Relaxed structures: Pd2Au3Cu2Si3

A uniaxial stress strained Pd2Au3Cu2Si3 along [010]. Positive strain is tensile. Indices refer to the conventional cell of the ordered crystal (P2/m). The atoms and the rest of the lattice relaxed, so that the only stress is the imposed one.

Pd2Au3Cu2Si3 (P2/m), -1.6% uniaxial strain along [010], relaxed in PBEsol (VASP):
{"group": "P2/m", "cell": {"a": 5.893, "b": 2.792, "c": 9.507, "beta": 104.52}, "sites": [["Au", "1a", 0, 0, 0], ["Au", "2m", 0.2766, 0, 0.3901], ["Cu", "2n", 0.35, 0.5, 0.1742], ["Pd", "2m", 0.261, 0, 0.6935], ["Si", "1f", 0, 0.5, 0.5], ["Si", "2n", 0.3048, 0.5, 0.9115]]}

Pd2Au3Cu2Si3 (P2/m), -0.8% uniaxial strain along [010], relaxed in PBEsol (VASP):
{"group": "P2/m", "cell": {"a": 5.859, "b": 2.814, "c": 9.495, "beta": 104.52}, "sites": [["Au", "1a", 0, 0, 0], ["Au", "2m", 0.2767, 0, 0.3904], ["Cu", "2n", 0.3496, 0.5, 0.1747], ["Pd", "2m", 0.2597, 0, 0.694], ["Si", "1f", 0, 0.5, 0.5], ["Si", "2n", 0.3041, 0.5, 0.9116]]}

Pd2Au3Cu2Si3 (P2/m), +0.8% uniaxial strain along [010], relaxed in PBEsol (VASP):
{"group": "P2/m", "cell": {"a": 5.796, "b": 2.86, "c": 9.463, "beta": 104.51}, "sites": [["Au", "1a", 0, 0, 0], ["Au", "2m", 0.2768, 0, 0.3908], ["Cu", "2n", 0.3488, 0.5, 0.1755], ["Pd", "2m", 0.2576, 0, 0.6947], ["Si", "1f", 0, 0.5, 0.5], ["Si", "2n", 0.3027, 0.5, 0.9117]]}

Pd2Au3Cu2Si3 (P2/m), +1.6% uniaxial strain along [010], relaxed in PBEsol (VASP):
{"group": "P2/m", "cell": {"a": 5.752, "b": 2.882, "c": 9.468, "beta": 104.56}, "sites": [["Au", "1a", 0, 0, 0], ["Au", "2m", 0.2772, 0, 0.3909], ["Cu", "2n", 0.3487, 0.5, 0.1761], ["Pd", "2m", 0.2553, 0, 0.6952], ["Si", "1f", 0, 0.5, 0.5], ["Si", "2n", 0.3019, 0.5, 0.9118]]}

Pd2Au3Cu2Si3 (P2/m), +1.6% uniaxial strain along [010], other dimensions held, relaxed in PBEsol (VASP):
{"group": "P2/m", "cell": {"a": 5.826, "b": 2.882, "c": 9.482, "beta": 104.51}, "sites": [["Au", "1a", 0, 0, 0], ["Au", "2m", 0.2764, 0, 0.391], ["Cu", "2n", 0.3495, 0.5, 0.1758], ["Pd", "2m", 0.257, 0, 0.6951], ["Si", "1f", 0, 0.5, 0.5], ["Si", "2n", 0.3023, 0.5, 0.9117]]}
